Relaxed structures: Nb4NiAs

In Nb4NiAs, one Nb atom in 16 was replaced by Ti, Zr or Ta. All runs used one cell of 24 atoms, in which the atoms and the lattice relaxed.

Nb4NiAs (P4/mcc), relaxed in PBEsol:
{"group": "P4/mcc", "cell": {"a": 6.171, "c": 5.026}, "sites": [["As", "2c", 0.5, 0.5, 0.25], ["Nb", "8m", 0.1515, 0.3333, 0], ["Ni", "2a", 0, 0, 0.25]]}

Nb4NiAs (P4/mcc), relaxed in r2SCAN+rVV10:
{"group": "P4/mcc", "cell": {"a": 6.213, "c": 5.032}, "sites": [["As", "2c", 0.5, 0.5, 0.25], ["Nb", "8m", 0.1514, 0.3325, 0], ["Ni", "2a", 0, 0, 0.25]]}

Nb4NiAs (P4/mcc), relaxed in HSE06:
{"group": "P4/mcc", "cell": {"a": 6.204, "c": 5.013}, "sites": [["As", "2c", 0.5, 0.5, 0.25], ["Nb", "8m", 0.152, 0.3323, 0], ["Ni", "2a", 0, 0, 0.25]]}

Ti substituting for Nb in Nb4NiAs (P4/mcc), 1 in 16, relaxed in r2SCAN:
24
Lattice="6.215 -0.0022 5.0484 -0.0022 6.2194 5.0484 -6.215 0.0022 5.0484" pbc="T T T"
Ni 0.01 0.017 1.255
Nb 2.073 0.936 2.526
Nb -0.937 2.075 2.523
Ni -0.001 0.002 3.782
Nb -2.073 0.937 5.048
Nb 4.145 0.938 5.048
Nb 0.942 2.067 5.048
Nb -0.939 4.153 5.048
Ni -0.001 0.002 6.314
As -3.125 3.101 6.306
As 3.11 3.111 6.312
Nb 2.073 0.936 7.571
Nb -0.937 2.075 7.574
Nb 0.936 4.145 7.579
Nb -2.067 5.279 7.563
Ni 0.01 0.017 8.842
As -3.105 3.113 8.833
As 3.09 3.099 8.839
Ti 0.925 2.055 10.097
Nb -0.931 4.151 10.097
Nb -4.152 5.282 10.097
Nb 2.064 5.278 10.097
Nb 0.936 4.145 12.615
Nb -2.067 5.279 12.63

Ti substituting for Nb in Nb4NiAs (P4/mcc), 1 in 16, relaxed in PBEsol:
24
Lattice="6.1598 -0.0024 5.0222 -0.0024 6.1656 5.0222 -6.1598 0.0024 5.0222" pbc="T T T"
Ni 0.009 0.016 1.247
Nb 2.061 0.93 2.512
Nb -0.93 2.063 2.509
Ni 0 0.002 3.762
Nb -2.058 0.932 5.022
Nb 4.1 0.927 5.022
Nb 0.934 2.056 5.022
Nb -0.934 4.112 5.022
Ni 0 0.002 6.282
As -3.099 3.075 6.274
As 3.083 3.083 6.278
Nb 2.061 0.93 7.532
Nb -0.93 2.063 7.536
Nb 0.929 4.106 7.537
Nb -2.054 5.231 7.525
Ni 0.009 0.016 8.797
As -3.077 3.085 8.788
As 3.061 3.072 8.793
Ti 0.92 2.043 10.044
Nb -0.923 4.111 10.044
Nb -4.108 5.235 10.044
Nb 2.049 5.23 10.044
Nb 0.929 4.106 12.552
Nb -2.054 5.231 12.564

Ti substituting for Nb in Nb4NiAs (P4/mcc), 1 in 16, relaxed in HSE06:
24
Lattice="6.1984 -0.0008 5.0092 -0.0008 6.1995 5.0092 -6.1984 0.0008 5.0092" pbc="T T T"
Ni 0.009 0.018 1.246
Nb 2.068 0.936 2.507
Nb -0.935 2.066 2.505
Ni -0.001 0.001 3.753
Nb -2.068 0.938 5.009
Nb 4.132 0.937 5.009
Nb 0.942 2.055 5.009
Nb -0.938 4.143 5.009
Ni -0.001 0.001 6.266
As -3.114 3.092 6.259
As 3.103 3.103 6.262
Nb 2.068 0.936 7.511
Nb -0.935 2.066 7.514
Nb 0.937 4.133 7.519
Nb -2.057 5.26 7.504
Ni 0.009 0.018 8.773
As -3.095 3.104 8.765
As 3.084 3.091 8.768
Ti 0.921 2.045 10.018
Nb -0.93 4.14 10.018
Nb -4.144 5.264 10.018
Nb 2.057 5.255 10.018
Nb 0.937 4.133 12.518
Nb -2.057 5.26 12.533

Zr substituting for Nb in Nb4NiAs (P4/mcc), 1 in 16, relaxed in r2SCAN:
24
Lattice="6.2474 0.0044 5.0664 0.0044 6.2463 5.0664 -6.2474 -0.0044 5.0664" pbc="T T T"
Nb 2.094 0.932 2.556
Nb -0.944 2.071 2.554
Ni 0.006 0.004 3.797
Nb -2.08 0.947 5.066
Nb 4.155 0.933 5.066
Nb 0.948 2.078 5.066
Nb -0.928 4.173 5.066
Ni 0.006 0.004 6.336
As -3.101 3.134 6.342
As 3.129 3.119 6.333
Ni -0.004 6.233 6.35
Nb 2.094 0.932 7.577
Nb -0.944 2.071 7.579
Nb 0.949 4.167 7.596
Nb -2.077 5.301 7.604
As -3.119 3.115 8.867
As 3.146 3.138 8.857
Zr 0.923 2.09 10.133
Nb -0.978 4.218 10.133
Nb -4.173 5.287 10.133
Nb 2.085 5.31 10.133
Nb 0.949 4.167 12.67
Nb -2.077 5.301 12.662
Ni -0.004 6.233 13.916

Zr substituting for Nb in Nb4NiAs (P4/mcc), 1 in 16, relaxed in PBEsol:
24
Lattice="6.1906 0.0055 5.0403 0.0055 6.1908 5.0403 -6.1906 -0.0055 5.0403" pbc="T T T"
Nb 2.081 0.928 2.538
Nb -0.937 2.059 2.541
Ni 0.007 0.003 3.777
Nb -2.066 0.94 5.04
Nb 4.109 0.924 5.04
Nb 0.941 2.066 5.04
Nb -0.921 4.128 5.04
Ni 0.007 0.003 6.303
As -3.074 3.106 6.309
As 3.101 3.09 6.299
Ni -0.004 6.177 6.316
Nb 2.081 0.928 7.543
Nb -0.937 2.059 7.54
Nb 0.943 4.124 7.554
Nb -2.064 5.252 7.566
As -3.089 3.084 8.822
As 3.117 3.112 8.812
Zr 0.915 2.078 10.081
Nb -0.969 4.174 10.081
Nb -4.127 5.238 10.081
Nb 2.075 5.263 10.081
Nb 0.943 4.124 12.607
Nb -2.064 5.252 12.595
Ni -0.004 6.177 13.845

Zr substituting for Nb in Nb4NiAs (P4/mcc), 1 in 16, relaxed in HSE06:
24
Lattice="6.2281 0.0039 5.0306 0.0039 6.2239 5.0306 -6.2281 -0.0039 5.0306" pbc="T T T"
Nb 2.089 0.931 2.542
Nb -0.942 2.063 2.54
Ni 0.005 0.002 3.77
Nb -2.074 0.945 5.031
Nb 4.14 0.938 5.031
Nb 0.952 2.065 5.031
Nb -0.929 4.16 5.031
Ni 0.005 0.002 6.291
As -3.092 3.121 6.297
As 3.119 3.111 6.29
Ni -0.004 6.213 6.304
Nb 2.089 0.931 7.519
Nb -0.942 2.063 7.522
Nb 0.947 4.152 7.542
Nb -2.07 5.282 7.547
As -3.109 3.107 8.802
As 3.136 3.125 8.795
Zr 0.92 2.075 10.061
Nb -0.979 4.203 10.061
Nb -4.164 5.264 10.061
Nb 2.076 5.285 10.061
Nb 0.947 4.152 12.58
Nb -2.07 5.282 12.576
Ni -0.004 6.213 13.818

Ta substituting for Nb in Nb4NiAs (P4/mcc), 1 in 16, relaxed in r2SCAN:
24
Lattice="6.2246 -0.0025 5.0478 -0.0025 6.2258 5.0478 -6.2246 0.0025 5.0478" pbc="T T T"
Ni 0.005 -0.001 1.261
Nb 2.072 0.942 2.524
Nb -0.939 2.07 2.513
Ni -0.003 0.002 3.785
Nb -2.075 0.945 5.048
Nb 4.16 0.943 5.048
Nb 0.939 2.068 5.048
Nb -0.94 4.156 5.048
Ni -0.003 0.002 6.311
As -3.11 3.113 6.31
As 3.107 3.113 6.309
Nb 2.072 0.942 7.571
Nb -0.939 2.07 7.583
Nb 0.941 4.153 7.583
Nb -2.072 5.284 7.568
Ni 0.005 -0.001 8.834
As -3.117 3.116 8.834
As 3.114 3.111 8.834
Ta 0.932 2.06 10.096
Nb -0.949 4.161 10.096
Nb -4.154 5.289 10.096
Nb 2.062 5.281 10.096
Nb 0.941 4.153 12.608
Nb -2.072 5.284 12.623

Ta substituting for Nb in Nb4NiAs (P4/mcc), 1 in 16, relaxed in PBEsol:
24
Lattice="6.172 -0.0019 5.023 -0.0019 6.1721 5.023 -6.172 0.0019 5.023" pbc="T T T"
Nb 2.059 0.935 2.512
Nb -0.932 2.057 2.501
Ni -0.003 0.003 3.767
Nb -2.062 0.938 5.023
Nb 4.12 0.935 5.023
Nb 0.933 2.056 5.023
Nb -0.933 4.115 5.023
Ni -0.003 0.003 6.279
As -3.082 3.087 6.279
As 3.081 3.086 6.278
Ni 0.002 6.17 6.279
Nb 2.059 0.935 7.533
Nb -0.932 2.057 7.545
Nb 0.935 4.113 7.546
Nb -2.059 5.238 7.532
As -3.091 3.088 8.791
As 3.09 3.085 8.789
Ta 0.925 2.047 10.046
Nb -0.944 4.123 10.046
Nb -4.114 5.24 10.046
Nb 2.049 5.235 10.046
Nb 0.935 4.113 12.546
Nb -2.059 5.238 12.56
Ni 0.002 6.17 13.813

Ta substituting for Nb in Nb4NiAs (P4/mcc), 1 in 16, relaxed in r2SCAN+rVV10:
24
Lattice="6.2097 -0.0024 5.0311 -0.0024 6.2103 5.0311 -6.2097 0.0024 5.0311" pbc="T T T"
Ni 0.005 0 1.257
Nb 2.067 0.94 2.516
Nb -0.938 2.066 2.505
Ni -0.003 0.002 3.772
Nb -2.07 0.943 5.031
Nb 4.15 0.941 5.031
Nb 0.938 2.064 5.031
Nb -0.938 4.145 5.031
Ni -0.003 0.002 6.29
As -3.103 3.105 6.289
As 3.1 3.105 6.289
Nb 2.067 0.94 7.546
Nb -2.067 5.271 7.543
Nb -0.938 2.066 7.557
Nb 0.939 4.142 7.558
Ni 0.005 0 8.805
As -3.11 3.108 8.805
As 3.107 3.103 8.805
Ta 0.93 2.055 10.062
Nb -0.948 4.151 10.062
Nb -4.144 5.275 10.062
Nb 2.057 5.268 10.062
Nb 0.939 4.142 12.567
Nb -2.067 5.271 12.581

Ta substituting for Nb in Nb4NiAs (P4/mcc), 1 in 16, relaxed in HSE06:
24
Lattice="6.206 -0.0017 5.0108 -0.0017 6.206 5.0108 -6.206 0.0017 5.0108" pbc="T T T"
Nb 2.065 0.944 2.508
Nb -0.941 2.062 2.495
Ni -0.003 0.001 3.757
Nb -2.068 0.946 5.011
Nb 4.147 0.943 5.011
Nb 0.94 2.06 5.011
Nb -0.94 4.145 5.011
Ni -0.003 0.001 6.265
As -3.098 3.104 6.265
As 3.099 3.104 6.263
Ni 0.002 6.204 6.264
Nb 2.065 0.944 7.514
Nb -0.941 2.062 7.526
Nb 0.944 4.141 7.526
Nb -2.064 5.263 7.513
As -3.108 3.105 8.77
As 3.108 3.103 8.768
Ta 0.931 2.052 10.022
Nb -0.951 4.151 10.022
Nb -4.142 5.267 10.022
Nb 2.055 5.261 10.022
Nb 0.944 4.141 12.517
Nb -2.064 5.263 12.53
Ni 0.002 6.204 13.779
